Zr5TeS3 (Cm)

Zr5TeS3 was built from Zr5Te4 (I4/m) by replacing 75% of the Te by S in an ordered pattern.

Method
Structure relaxed by r2SCAN in the program VASP. Relaxed separately: PBEsol (VASP) and the machine-learned potential PET-OMat-S.

Computing times, on virtual CPUs of a shared Intel Xeon server
Method | k-points | One run
r2SCAN (VASP) | 8×8×8 | not given
r2SCAN (GPAW) | 8×8×8 | 16 min on 8 CPUs
PBEsol (VASP) | 8×8×8 | not given
PET-OMat-S | n/a | under 1 s on 1 CPU
One run is the wall time to compute the 9-atom cell from scratch, at fixed geometry with those k-points, plus any analysis of its bands, orbitals and charges, which differs between methods.

The formation energy's elemental references include the S8 molecule. The density of states is a broadened average over interpolated bands, and can be 20% or more from the value at the Fermi level itself. The k-mesh alone can make changes of about 3% in the density of states, so its trend here is hardly resolved.

Properties
Property | r2SCAN | PBEsol | PET-OMat-S
Formation energy (eV/atom) | −1.326 | −1.279 | −1.191
Volume per atom (Å³) | 21.56 | 20.84 | 21.52
Bulk modulus (GPa) | n/a | n/a | 80
Density of states within 0.4 eV of E_F (states/eV per atom) | 0.60 | 0.64 | n/a

It has no band gap in r2SCAN, and the states at the Fermi level are mainly Zr d.

Stability
At 0 K, PET-OMat-S finds no imaginary vibration in a supercell of 18 atoms. Its r2SCAN energy of mixing from Zr5Te4 and Zr5S4 in the I4/m structure is +9 meV/atom.

Structure
data_Zr5TeS3
_symmetry_space_group_name_H-M 'Cm'
_symmetry_Int_Tables_number 8
_cell_length_a 14.593
_cell_length_b 3.63
_cell_length_c 9.954
_cell_angle_alpha 90
_cell_angle_beta 132.6
_cell_angle_gamma 90
loop_
_atom_site_label
_atom_site_fract_x
_atom_site_fract_y
_atom_site_fract_z
Zr1 0.0011 0 0.0017
Zr2 0.3172 0 0.6823
Zr3 0.7006 0 0.3265
Zr4 0.6247 0 0.9123
Zr5 0.3615 0 0.0634
Te1 0.0533 0 0.3554
S1 0.9456 0 0.6745
S2 0.7529 0 0.8083
S3 0.243 0 0.1755